Relaxed structures: RbAcIn2Br6

In RbAcIn2Br6, one In atom in 6 (site 1 of 2) was replaced by Mg or Zn. All runs used one cell of 30 atoms, in which the atoms and the lattice relaxed.

RbAcIn2Br6 (R3), relaxed in r2SCAN (VASP):
{"group": "R3", "cell": {"a": 8.418, "c": 20.879}, "sites": [["Ac", "3a", 0, 0, 0.4914], ["Br", "9b", 0.0157, 0.736, 0.3938], ["Br", "9b", 0.0522, 0.339, 0.5608], ["In", "3a", 0, 0, 0.2847], ["In", "3a", 0, 0, 0.794], ["Rb", "3a", 0, 0, 0.0055]]}

RbAcIn2Br6 (R3), relaxed in PBEsol (VASP):
{"group": "R3", "cell": {"a": 8.225, "c": 20.97}, "sites": [["Ac", "3a", 0, 0, 0.4904], ["Br", "9b", 0.024, 0.7368, 0.3945], ["Br", "9b", 0.0417, 0.339, 0.5593], ["In", "3a", 0, 0, 0.2872], ["In", "3a", 0, 0, 0.7968], ["Rb", "3a", 0, 0, 0.0037]]}

Mg substituting for In (site 1 of 2) in RbAcIn2Br6 (R3), 1 in 6, spin-polarized, relaxed in r2SCAN (VASP):
30
Lattice="-8.1304 0 0 4.0652 -7.0411 0 0 0 21.4162" pbc="T T T"
Rb 0 0 0.201
Br -2.615 -4.078 0.95
Br -6.289 -2.737 0.95
Br -3.291 -0.226 0.95
In 0 -4.694 2.641
Ac -4.065 -2.347 3.042
Br -5.444 -4.533 4.597
Br -1.483 -2.448 4.597
Br -5.269 -0.06 4.597
In 0 0 6.432
Rb 0 -4.694 6.875
Br 1.766 -6.957 8.659
Br -2.843 -5.092 8.659
Br 1.077 -2.033 8.659
In -4.065 -2.347 10.073
Ac 0 0 10.694
Br -4.984 -4.617 12.228
Br -1.64 -2.007 12.228
Br -5.572 -0.417 12.228
In 0 -4.694 13.424
Rb -4.065 -2.347 14.572
Br 1.812 -6.914 15.948
Br -2.829 -5.154 15.948
Br 1.016 -2.015 15.948
Ac 0 -4.694 17.202
Mg 0 0 17.423
Br -1.791 -6.693 18.96
Br 2.627 -5.245 18.96
Br -0.836 -2.143 18.96
In -4.065 -2.347 20.034

Mg substituting for In (site 1 of 2) in RbAcIn2Br6 (R3), 1 in 6, spin-polarized, relaxed in PBEsol (VASP):
30
Lattice="-8.0353 0 0 4.0177 -6.9588 0 0 0 21.0787" pbc="T T T"
Rb 0 0 0.138
Br -2.619 -4.057 1.035
Br -6.222 -2.663 1.035
Br -3.213 -0.239 1.035
In 0 -4.639 2.693
Ac -4.018 -2.32 3.1
Br -5.47 -4.436 4.635
Br -1.458 -2.519 4.635
Br -5.124 -0.003 4.635
In 0 0 6.2
Rb 0 -4.639 7.004
Br -3.024 -4.935 8.414
Br -6.78 -1.872 8.414
Br -2.249 -0.152 8.414
In -4.018 -2.32 9.951
Ac 0 0 10.457
Br -5.062 -4.6 11.966
Br -1.521 -2.084 11.966
Br -5.47 -0.275 11.966
In 0 -4.639 13.293
Rb -4.018 -2.32 14.261
Br 1.775 -6.761 15.605
Br -2.725 -5.116 15.605
Br 0.95 -2.041 15.605
Ac 0 -4.639 16.974
Mg 0 0 17.079
Br -1.749 -6.681 18.616
Br 2.643 -5.133 18.616
Br -0.894 -2.104 18.616
In -4.018 -2.32 19.848

Zn substituting for In (site 1 of 2) in RbAcIn2Br6 (R3), 1 in 6, spin-polarized, relaxed in r2SCAN (VASP):
30
Lattice="-8.1533 0 0 4.0766 -7.0609 0 0 0 21.7382" pbc="T T T"
Br -2.914 -4.397 1.398
Br -6.428 -2.338 1.398
Br -2.888 -0.325 1.398
In 0 -4.707 2.806
Ac -4.077 -2.354 3.358
Br -5.557 -4.484 4.925
Br -1.492 -2.57 4.925
Br -5.181 -0.007 4.925
In 0 0 6.471
Rb 0 -4.707 7.149
Br 1.777 -6.964 8.876
Br -2.843 -5.117 8.876
Br 1.066 -2.04 8.876
In -4.077 -2.354 10.15
Ac 0 0 10.864
Br -5.012 -4.589 12.366
Br -1.673 -2.046 12.366
Br -5.545 -0.426 12.366
In 0 -4.707 13.306
Rb -4.077 -2.354 14.946
Br 1.682 -6.442 15.72
Br -2.343 -5.297 15.72
Br 0.661 -2.383 15.72
Zn 0 0 16.888
Ac 0 -4.707 17.712
Br -1.364 -6.969 19.124
Br 2.641 -4.758 19.124
Br -1.277 -2.395 19.124
In -4.077 -2.354 20.809
Rb 0 0 21.304

Zn substituting for In (site 1 of 2) in RbAcIn2Br6 (R3), 1 in 6, spin-polarized, relaxed in PBEsol (VASP):
30
Lattice="-8.0127 0 0 4.0063 -6.9392 0 0 0 21.4849" pbc="T T T"
Br -2.712 -4.181 1.255
Br -6.271 -2.501 1.255
Br -3.036 -0.258 1.255
In 0 -4.626 2.817
Ac -4.006 -2.313 3.262
Br -5.449 -4.435 4.813
Br -1.448 -2.501 4.813
Br -5.123 -0.003 4.813
In 0 0 6.358
Rb 0 -4.626 7.101
Br -2.942 -4.95 8.654
Br -6.823 -1.916 8.654
Br -2.254 -0.073 8.654
In -4.006 -2.313 10.09
Ac 0 0 10.67
Br -5.036 -4.549 12.169
Br -1.555 -2.087 12.169
Br -5.428 -0.304 12.169
In 0 -4.626 13.414
Rb -4.006 -2.313 14.664
Br 1.624 -6.382 15.655
Br -2.333 -5.155 15.655
Br 0.709 -2.341 15.655
Zn 0 0 17.038
Ac 0 -4.626 17.568
Br -1.54 -6.828 18.915
Br 2.677 -4.859 18.915
Br -1.137 -2.191 18.915
In -4.006 -2.313 20.444
Rb 0 0 21.299
